Eu3Pt4In4 (I-43m)

Eu3Pt4In4 was built from Eu3Ni4In4 (I-43m; itself made from Eu3Ni4Ga4 by substitution) by replacing Ni by Pt.

Method
We optimised the atoms and lattice with plane-wave PBEsol in VASP, keeping the symmetry. We then ran all-electron PBE (FLEUR) on the result. For comparison we relaxed it with the machine-learned potential MACE-MPA-0.

Computing times, on virtual CPUs of a shared server
Method | k-points | One run
PBEsol (VASP) | 6×6×6 | 8.1 min on 16 CPUs
MACE-MPA-0 | n/a | under 1 s on 1 CPU
One run is the wall time to compute the 11-atom cell from scratch, at fixed geometry with those k-points, plus any analysis of its bands, orbitals and charges, which differs between methods.

The density of states is a broadened average over interpolated bands, and can be 20% or more from the value at the Fermi level itself. The orbitals' densities at the program's own Fermi level add up to more than the PBEsol density of states. Two such values in three are over 10% too low, and some by half. PBEsol: Without U the 4f levels lie too near the Fermi level. PBE: The open 4f shell is treated as ordinary bands, which puts it at or too near the Fermi level, so gaps aren't realistic. The spins were started parallel, and another order may lie lower. A review of the runs doubts the density of states, as the average over energy may be centred away from the program's own Fermi level.

Structure
Cubic, I-43m (No. 217), with a = 8.098 Å
Pt 8c (0.124, 0.124, 0.876)
In 8c (0.196, 0.196, 0.196)
Eu 6b (0, 0, 1/2)

Stability
At 0 K, MACE-MPA-0 finds it unstable, with imaginary vibration at the zone centre (down to 25i cm⁻¹).

Properties
Property | PBEsol | MACE-MPA-0 | PBE
Formation energy (eV/atom) | −0.627 | −0.656 | n/a
Spin moment per atom (μB) | 1.89 | n/a | 1.90
Volume per atom (Å³) | 24.14 | 25.55 | n/a
Density of states within 0.4 eV of E_F (states/eV per atom) | 1.27 | n/a | 1.15

It has no band gap in PBEsol.